Pd2PbGe (Pmn21)

Pd2PbGe was derived from Pd2SnGe (Pmn21; itself made from PdSn by substitution) by replacing Sn by Pb.

How was it computed?
r2SCAN: meta-GGA DFT (VASP), gave the structure
LDA: plane-wave DFT (VASP), relaxed for itself
PET-OMat-S: machine-learned potential, relaxed for itself

Computing times, on virtual CPUs of a shared server
Method | k-points | One run
r2SCAN (VASP) | 11×6×6 | 3.3 min on 4 CPUs
LDA (VASP) | 11×6×6 | 3 min on 2 CPUs
LAK (VASP) | 11×6×6 | 8.1 min on 1 CPU
PET-OMat-S | n/a | under 1 s on 1 CPU
One run is the wall time to compute the 8-atom cell from scratch, at fixed geometry with those k-points, plus any analysis of its bands, orbitals and charges, which differs between methods.

The density of states is a broadened average over interpolated bands, and can be 20% or more from the value at the Fermi level itself.

What does the calculation predict?
Method | Formation energy (eV/atom) | Volume per atom (Å³) | Bulk modulus (GPa) | Density of states within 0.4 eV of E_F (states/eV per atom)
r2SCAN | −0.357 | 18.74 | n/a | 0.32
LDA | −0.390 | 17.80 | n/a | 0.31
PET-OMat-S | −0.352 | 19.30 | 93 | n/a

It has no band gap in r2SCAN.

What is known of its stability?
At 0 K, PET-OMat-S finds no imaginary vibration in a supercell of 64 atoms.

Where are the atoms?
The crystal is orthorhombic (Pmn21). Its primitive cell in fractional coordinates:
a, b, c = 3.583, 6.531, 6.407 Å; α, β, γ = 90°, 90°, 90°
Ge 0 0.9397 0.4207
Ge 0.5 0.0603 0.9207
Pd 0 0.7976 0.8105
Pd 0.5 0.7834 0.1903
Pd 0 0.2166 0.6903
Pd 0.5 0.2024 0.3105
Pb 0.5 0.5451 0.5785
Pb 0 0.4549 0.0785